Computed properties of Sn4STe3 (Pm)

This crystal was modelled from Ge4STe3 (Pm; itself made from GeTe by substitution) by replacing Ge by Sn.

How was it computed?
PBEsol: plane-wave DFT (VASP), gave the structure
SevenNet-l3i5: machine-learned potential, relaxed for itself

Computing times, on virtual CPUs of a shared server
Method | k-points | Work | Runs | Total CPU time
PBEsol (VASP) | 4×6×4 | 4 cells of 8 atoms, relaxed | 49 | 67 min
SevenNet-l3i5 | n/a | 4 cells of 8 atoms, relaxed, some with phonons and elastic constants | 244 | 2.6 min
This crystal was computed as one of a series. A total includes any relaxation, mostly from another method's geometry, and further runs for band edges, spin states, other properties or references, whose cells and meshes can differ.

The formation energy's elemental references include the S8 molecule.

Where are the atoms?
The crystal is monoclinic, Pm (No. 6), with a = 7.548 Å, b = 4.352 Å, c = 7.627 Å, β = 109.6°. Its sites are S 1b (0.243, 1/2, 0.213); Sn 1a (0.028, 0, 0.015), 1a (0.492, 0, 0.480), 1b (0.991, 1/2, 0.485), 1b (0.472, 1/2, 0.004); Te 1a (0.244, 0, 0.726), 1a (0.744, 0, 0.225), 1b (0.744, 1/2, 0.726).

What does the calculation predict?
Property | Method and value
Formation energy (eV/atom) | PBEsol gives −0.308, SevenNet-l3i5 gives −0.311
Volume per atom (Å³) | PBEsol gives 29.51, SevenNet-l3i5 gives 31.42
Bulk modulus (GPa) | SevenNet-l3i5 gives 30

It has no band gap in PBEsol.

What is known of its stability?
At 0 K, SevenNet-l3i5 finds no imaginary vibration in a supercell of 16 atoms.